Tetragonal Pt3CuNiAl3 from first principles

This crystal was derived from Pt3Cu2Al3 (P4mm; itself made from TiAl3 by substitution) by replacing 50% of the Cu by Ni in an ordered pattern.

Method
Structure relaxed by r2SCAN in the program VASP. Also run on that structure: SOGGA11 (VASP). Relaxed separately: PBEsol (VASP) and the machine-learned potential PET-OMat-S.

Computing times, on virtual CPUs of a shared Intel Xeon server
Method | k-points | One run
r2SCAN (VASP) | 6×6×6 | not given
r2SCAN (GPAW) | 6×6×6 | 14 min on 8 CPUs
PBEsol (VASP) | 6×6×6 | not given
SOGGA11 (VASP) | 6×6×6 | not given
PET-OMat-S | n/a | under 1 s on 1 CPU
One run is the wall time to compute the 16-atom cell from scratch, at fixed geometry with those k-points, plus any analysis of its bands, orbitals and charges, which differs between methods.

The properties listed below are for a state with no moment on Ni. SOGGA11 is a GGA of the Minnesota family, which keeps the gradient expansion to second order and was otherwise fitted to molecules. The density of states is a broadened average over interpolated bands, and can be 20% or more from the value at the Fermi level itself.

Structure
data_Pt3CuNiAl3
_symmetry_space_group_name_H-M 'I4mm'
_symmetry_Int_Tables_number 107
_cell_length_a 5.554
_cell_length_b 5.554
_cell_length_c 14.508
_cell_angle_alpha 90
_cell_angle_beta 90
_cell_angle_gamma 90
loop_
_atom_site_label
_atom_site_fract_x
_atom_site_fract_y
_atom_site_fract_z
Al1 0.2486 0.2486 0.1288
Al2 0 0.5 0.4846
Ni1 0 0 0.0199
Cu1 0 0 0.5089
Cu2 0 0 0.2568
Ni2 0 0 0.7434
Pt1 0.2534 0.2534 0.3795
Pt2 0 0.5 0.2342

Stability
At 0 K, PET-OMat-S finds no imaginary vibration in a supercell of 64 atoms.

Properties
Property | Method and value
Formation energy (eV/atom) | r2SCAN gives −0.528, PBEsol gives −0.493, PET-OMat-S gives −0.504
Volume per atom (Å³) | r2SCAN gives 13.99, PBEsol gives 13.86, PET-OMat-S gives 14.30
Bulk modulus (GPa) | PET-OMat-S gives 148
Density of states within 0.4 eV of E_F (states/eV per atom) | r2SCAN gives 0.42, PBEsol gives 0.46, SOGGA11 gives 0.46

It has no band gap in r2SCAN, and the states at the Fermi level are mainly Pt d and Ni d.